Relaxed structures: Ru2GeSi

In Ru2GeSi, one Ru atom in 16 was replaced by Fe or Co. All runs used one cell of 32 atoms, in which the atoms and the lattice relaxed.

Ru2GeSi (Fm-3m), relaxed in HSE06:
{"group": "Fm-3m", "cell": {"a": 5.897}, "sites": [["Ge", "4a", 0, 0, 0], ["Ru", "8c", 0.25, 0.25, 0.25], ["Si", "4b", 0, 0, 0.5]]}

Fe substituting for Ru in Ru2GeSi (Fm-3m), 1 in 16, relaxed in r2SCAN:
{"group": "F-43m", "cell": {"a": 11.815}, "sites": [["Fe", "4a", 0, 0, 0], ["Ge", "16e", 0.1226, 0.1226, 0.1226], ["Ge", "16e", 0.1254, 0.1254, 0.6254], ["Ru", "4b", 0, 0, 0.5], ["Ru", "4c", 0.25, 0.25, 0.25], ["Ru", "4d", 0.25, 0.25, 0.75], ["Ru", "24f", 0, 0, 0.2485], ["Ru", "24g", 0.0003, 0.25, 0.25], ["Si", "16e", 0.1234, 0.1234, 0.8766], ["Si", "16e", 0.1261, 0.1261, 0.3739]]}

Fe substituting for Ru in Ru2GeSi (Fm-3m), 1 in 16, relaxed in PBEsol:
{"group": "F-43m", "cell": {"a": 11.79}, "sites": [["Fe", "4a", 0, 0, 0], ["Ge", "16e", 0.1226, 0.1226, 0.1226], ["Ge", "16e", 0.1254, 0.1254, 0.6254], ["Ru", "4b", 0, 0, 0.5], ["Ru", "4c", 0.25, 0.25, 0.25], ["Ru", "4d", 0.25, 0.25, 0.75], ["Ru", "24f", 0, 0, 0.249], ["Ru", "24g", 0.0002, 0.25, 0.25], ["Si", "16e", 0.1234, 0.1234, 0.8766], ["Si", "16e", 0.1261, 0.1261, 0.3739]]}

Fe substituting for Ru in Ru2GeSi (Fm-3m), 1 in 16, relaxed in HSE06:
{"group": "F-43m", "cell": {"a": 11.765}, "sites": [["Fe", "4a", 0, 0, 0], ["Ge", "16e", 0.1228, 0.1228, 0.1228], ["Ge", "16e", 0.1253, 0.1253, 0.6253], ["Ru", "4b", 0, 0, 0.5], ["Ru", "4c", 0.25, 0.25, 0.25], ["Ru", "4d", 0.25, 0.25, 0.75], ["Ru", "24f", 0, 0, 0.2479], ["Ru", "24g", 0.0003, 0.25, 0.25], ["Si", "16e", 0.1236, 0.1236, 0.8764], ["Si", "16e", 0.1261, 0.1261, 0.3739]]}

Co substituting for Ru in Ru2GeSi (Fm-3m), 1 in 16, relaxed in r2SCAN:
{"group": "F-43m", "cell": {"a": 11.821}, "sites": [["Co", "4a", 0, 0, 0], ["Ge", "16e", 0.1231, 0.1231, 0.1231], ["Ge", "16e", 0.1251, 0.1251, 0.6251], ["Ru", "4b", 0, 0, 0.5], ["Ru", "4c", 0.25, 0.25, 0.25], ["Ru", "4d", 0.25, 0.25, 0.75], ["Ru", "24f", 0, 0, 0.2479], ["Ru", "24g", 0.0002, 0.25, 0.25], ["Si", "16e", 0.1245, 0.1245, 0.8755], ["Si", "16e", 0.1261, 0.1261, 0.3739]]}

Co substituting for Ru in Ru2GeSi (Fm-3m), 1 in 16, relaxed in PBEsol:
{"group": "F-43m", "cell": {"a": 11.797}, "sites": [["Co", "4a", 0, 0, 0], ["Ge", "16e", 0.1231, 0.1231, 0.1231], ["Ge", "16e", 0.1252, 0.1252, 0.6252], ["Ru", "4b", 0, 0, 0.5], ["Ru", "4c", 0.25, 0.25, 0.25], ["Ru", "4d", 0.25, 0.25, 0.75], ["Ru", "24f", 0, 0, 0.2483], ["Ru", "24g", 0.0002, 0.25, 0.25], ["Si", "16e", 0.1244, 0.1244, 0.8756], ["Si", "16e", 0.126, 0.126, 0.374]]}

Co substituting for Ru in Ru2GeSi (Fm-3m), 1 in 16, relaxed in HSE06:
{"group": "F-43m", "cell": {"a": 11.769}, "sites": [["Co", "4a", 0, 0, 0], ["Ge", "16e", 0.1235, 0.1235, 0.1235], ["Ge", "16e", 0.125, 0.125, 0.625], ["Ru", "4b", 0, 0, 0.5], ["Ru", "4c", 0.25, 0.25, 0.25], ["Ru", "4d", 0.25, 0.25, 0.75], ["Ru", "24f", 0, 0, 0.2471], ["Ru", "24g", 0.0001, 0.25, 0.25], ["Si", "16e", 0.1252, 0.1252, 0.8748], ["Si", "16e", 0.1261, 0.1261, 0.3739]]}
